Orthorhombic Mn2Sb2Al2O9 from first principles

The starting structure is that of Bi2Al4O9 (Pbam), with the Al on one of its sites replaced by Mn, and Bi replaced by Sb.

VASP relaxed the atoms and the lattice in PBE+U, with PBE PAW potentials (O, Al, Mn_pv, Sb), a 520 eV cutoff, Gaussian smearing of 0.05 eV, U = 3.9 eV on Mn d and 3×3×4 k-points along the computed cell's own vectors. r2SCAN was run once at that geometry, with no U, from the same starting spins. The spins are collinear and spin–orbit coupling is left out, so no moment has an orbital part. An atom's moment is the part within a sphere round it, so the atoms' moments needn't add up to the cell's. In a test, such moments on V to Ni lay typically 0.2 to 0.4 μB from measured ordered moments. In a test, a search of spin orders like the one below ended with antiparallel spins for three in four known antiferromagnets, and with parallel ones for seven in eight ferromagnets.

Computing times, on virtual CPUs of a shared server
Method | k-points | Work | Runs | Total CPU time
PBE+U (VASP) | 3×3×4 | 1 cell of 30 atoms, relaxed | 9 | 4.6 h
r2SCAN (VASP) | 3×3×4 | 1 cell of 30 atoms, fixed geometry | 1 | 57 min
A total includes any relaxation, mostly from another method's geometry, and further runs for band edges, spin states, other properties or references, whose cells and meshes can differ.

In a metal, r2SCAN tends to overstate moments. The PBE+U formation energy is against the pure elements, each relaxed by the same method but with no U on Mn. It includes the fitted corrections of Wang et al. (2021) that the Materials Project uses: −0.687 eV for each O and −1.668 eV for each Mn. In a test on known compounds, such values lay typically 0.05 eV per atom from measured enthalpies, and over 0.18 in one case of ten. It doesn't show whether the crystal is stable against other compounds.

The crystal is orthorhombic (Pbam). Its 30-atom cell in fractional coordinates:
a, b, c = 7.709, 8.439, 5.928 Å; α, β, γ = 90°, 90°, 90°
O 0.3623 0.9122 0
O 0.6377 0.0878 0
O 0.8623 0.5878 0
O 0.1377 0.4122 0
O 0.3831 0.8976 0.5
O 0.6169 0.1024 0.5
O 0.8831 0.6024 0.5
O 0.1169 0.3976 0.5
O 0.8481 0.3211 0.2392
O 0.1519 0.6789 0.2392
O 0.3481 0.1789 0.7608
O 0.6519 0.8211 0.7608
O 0 0 0.5
O 0.5 0.5 0.5
O 0.3481 0.1789 0.2392
O 0.6519 0.8211 0.2392
O 0.8481 0.3211 0.7608
O 0.1519 0.6789 0.7608
Al 0 0.5 0.255
Al 0.5 0 0.745
Al 0 0.5 0.745
Al 0.5 0 0.255
Mn 0.1418 0.8237 0.5
Mn 0.8582 0.1763 0.5
Mn 0.6418 0.6763 0.5
Mn 0.3582 0.3237 0.5
Sb 0.3354 0.671 0
Sb 0.6646 0.329 0
Sb 0.8354 0.829 0
Sb 0.1646 0.171 0

Spin moments in μB, in the same order of atoms:
PBE+U: 0.00 0.00 0.00 0.00 −0.06 −0.06 −0.06 −0.06 −0.01 −0.01 −0.01 −0.01 −0.27 −0.27 −0.01 −0.01 −0.01 −0.01 0.01 0.01 0.01 0.01 4.04 4.04 4.04 4.04 0.01 0.01 0.01 0.01
r2SCAN: 0.00 0.00 0.00 0.00 0.01 0.01 0.01 0.01 0.03 0.03 0.03 0.03 −0.19 −0.19 0.03 0.03 0.03 0.03 0.01 0.01 0.01 0.01 3.80 3.80 3.80 3.80 0.02 0.02 0.02 0.02

Property | Method and value
Net spin moment of the 30-atom cell | PBE+U gives 16.00 μB, r2SCAN gives 16.00 μB
Formation energy | PBE+U gives −2.305 eV/atom
Volume | PBE+U gives 12.86 Å³ per atom

In PBE+U the state given has parallel spins, and no gap or one of under 0.1 eV. Its spins started with sizes of 5 μB on Mn. The crystal was first relaxed from a start with parallel spins, and two other patterns of signs were then tried at that geometry. The first state is the one given. The nearest other had antiparallel spins that cancel, and lay 13 meV per atom of Mn above it. An order that wasn't tried may lie lower. The relaxation kept the symmetry of the atoms and their starting spins. Any distortions of under 0.02 Å were then averaged out.